Relaxed structures: Ti3AuC

One point defect at a time was put into Ti3AuC: C vacancy; Ti vacancy; Au interstitial. The perfect cell has 40 atoms. Its lattice was held, and the atoms relaxed.

Ti3AuC (Pm-3m), relaxed in r2SCAN:
{"group": "Pm-3m", "cell": {"a": 4.163}, "sites": [["Au", "1a", 0, 0, 0], ["C", "1b", 0.5, 0.5, 0.5], ["Ti", "3c", 0, 0.5, 0.5]]}

Ti3AuC (Pm-3m), relaxed in r2SCAN+SOC:
{"group": "Pm-3m", "cell": {"a": 4.159}, "sites": [["Au", "1a", 0, 0, 0], ["C", "1b", 0.5, 0.5, 0.5], ["Ti", "3c", 0, 0.5, 0.5]]}

A neutral C vacancy in Ti3AuC (Pm-3m), 40-atom cell, relaxed in r2SCAN:
{"group": "Pm-3m", "cell": {"a": 8.326}, "sites": [["Au", "8g", 0.2495, 0.2495, 0.2495], ["C", "1b", 0.5, 0.5, 0.5], ["C", "3c", 0, 0.5, 0.5], ["C", "3d", 0, 0, 0.5], ["Ti", "6e", 0, 0, 0.2522], ["Ti", "6f", 0.2503, 0.5, 0.5], ["Ti", "12h", 0, 0.2503, 0.5]]}

A neutral C vacancy in Ti3AuC (Pm-3m), 40-atom cell, relaxed in PBEsol:
{"group": "Pm-3m", "cell": {"a": 8.269}, "sites": [["Au", "8g", 0.2496, 0.2496, 0.2496], ["C", "1b", 0.5, 0.5, 0.5], ["C", "3c", 0, 0.5, 0.5], ["C", "3d", 0, 0, 0.5], ["Ti", "6e", 0, 0, 0.252], ["Ti", "6f", 0.2505, 0.5, 0.5], ["Ti", "12h", 0, 0.2503, 0.5]]}

A neutral C vacancy in Ti3AuC (Pm-3m), 40-atom cell, relaxed in r2SCAN+SOC:
{"group": "Pm-3m", "cell": {"a": 8.318}, "sites": [["Au", "8g", 0.2495, 0.2495, 0.2495], ["C", "1b", 0.5, 0.5, 0.5], ["C", "3c", 0, 0.5, 0.5], ["C", "3d", 0, 0, 0.5], ["Ti", "6e", 0, 0, 0.252], ["Ti", "6f", 0.2503, 0.5, 0.5], ["Ti", "12h", 0, 0.2503, 0.5]]}

A neutral Ti vacancy in Ti3AuC (Pm-3m), 40-atom cell, relaxed in r2SCAN:
{"group": "P4/mmm", "cell": {"a": 8.326, "c": 8.326}, "sites": [["Au", "4j", 0.2574, 0.2574, 0], ["Au", "4k", 0.2493, 0.2493, 0.5], ["C", "2g", 0, 0, 0.2508], ["C", "2h", 0.5, 0.5, 0.2496], ["C", "4i", 0, 0.5, 0.2503], ["Ti", "1b", 0, 0, 0.5], ["Ti", "1c", 0.5, 0.5, 0], ["Ti", "1d", 0.5, 0.5, 0.5], ["Ti", "2e", 0, 0.5, 0.5], ["Ti", "2f", 0, 0.5, 0], ["Ti", "8s", 0, 0.2453, 0.232], ["Ti", "8t", 0.2486, 0.5, 0.2514]]}

A neutral Ti vacancy in Ti3AuC (Pm-3m), 40-atom cell, relaxed in PBEsol:
{"group": "P4/mmm", "cell": {"a": 8.269, "c": 8.269}, "sites": [["Au", "4j", 0.2576, 0.2576, 0], ["Au", "4k", 0.2488, 0.2488, 0.5], ["C", "2g", 0, 0, 0.2499], ["C", "2h", 0.5, 0.5, 0.2495], ["C", "4i", 0, 0.5, 0.2503], ["Ti", "1b", 0, 0, 0.5], ["Ti", "1c", 0.5, 0.5, 0], ["Ti", "1d", 0.5, 0.5, 0.5], ["Ti", "2e", 0, 0.5, 0.5], ["Ti", "2f", 0, 0.5, 0], ["Ti", "8s", 0, 0.2459, 0.2323], ["Ti", "8t", 0.2487, 0.5, 0.2521]]}

A neutral Ti vacancy in Ti3AuC (Pm-3m), 40-atom cell, relaxed in r2SCAN+SOC:
{"group": "P4/mmm", "cell": {"a": 8.318, "c": 8.318}, "sites": [["Au", "4j", 0.2575, 0.2575, 0], ["Au", "4k", 0.2493, 0.2493, 0.5], ["C", "2g", 0, 0, 0.2503], ["C", "2h", 0.5, 0.5, 0.2497], ["C", "4i", 0, 0.5, 0.2503], ["Ti", "1b", 0, 0, 0.5], ["Ti", "1c", 0.5, 0.5, 0], ["Ti", "1d", 0.5, 0.5, 0.5], ["Ti", "2e", 0, 0.5, 0.5], ["Ti", "2f", 0, 0.5, 0], ["Ti", "8s", 0, 0.2453, 0.2319], ["Ti", "8t", 0.2486, 0.5, 0.2515]]}

A neutral Au interstitial in Ti3AuC (Pm-3m), 40-atom cell, relaxed in r2SCAN:
{"group": "P4/mmm", "cell": {"a": 8.326, "c": 8.326}, "sites": [["Au", "1b", 0, 0, 0.5], ["Au", "1c", 0.5, 0.5, 0], ["Au", "1d", 0.5, 0.5, 0.5], ["Au", "2e", 0, 0.5, 0.5], ["Au", "2f", 0, 0.5, 0], ["Au", "2g", 0, 0, 0.1449], ["C", "8r", 0.2513, 0.2513, 0.2518], ["Ti", "4j", 0.2256, 0.2256, 0], ["Ti", "4k", 0.2728, 0.2728, 0.5], ["Ti", "8s", 0, 0.2714, 0.2825], ["Ti", "8t", 0.254, 0.5, 0.226]]}

A neutral Au interstitial in Ti3AuC (Pm-3m), 40-atom cell, relaxed in PBEsol:
{"group": "P4/mmm", "cell": {"a": 8.269, "c": 8.269}, "sites": [["Au", "1b", 0, 0, 0.5], ["Au", "1c", 0.5, 0.5, 0], ["Au", "1d", 0.5, 0.5, 0.5], ["Au", "2e", 0, 0.5, 0.5], ["Au", "2f", 0, 0.5, 0], ["Au", "2g", 0, 0, 0.1456], ["C", "8r", 0.251, 0.251, 0.2515], ["Ti", "4j", 0.2246, 0.2246, 0], ["Ti", "4k", 0.2731, 0.2731, 0.5], ["Ti", "8s", 0, 0.2725, 0.2832], ["Ti", "8t", 0.254, 0.5, 0.2254]]}

A neutral Au interstitial in Ti3AuC (Pm-3m), 40-atom cell, relaxed in r2SCAN+SOC:
{"group": "P4/mmm", "cell": {"a": 8.318, "c": 8.318}, "sites": [["Au", "1b", 0, 0, 0.5], ["Au", "1c", 0.5, 0.5, 0], ["Au", "1d", 0.5, 0.5, 0.5], ["Au", "2e", 0, 0.5, 0.5], ["Au", "2f", 0, 0.5, 0], ["Au", "2g", 0, 0, 0.1451], ["C", "8r", 0.2515, 0.2515, 0.2518], ["Ti", "4j", 0.2232, 0.2232, 0], ["Ti", "4k", 0.2738, 0.2738, 0.5], ["Ti", "8s", 0, 0.2713, 0.2835], ["Ti", "8t", 0.2537, 0.5, 0.2245]]}
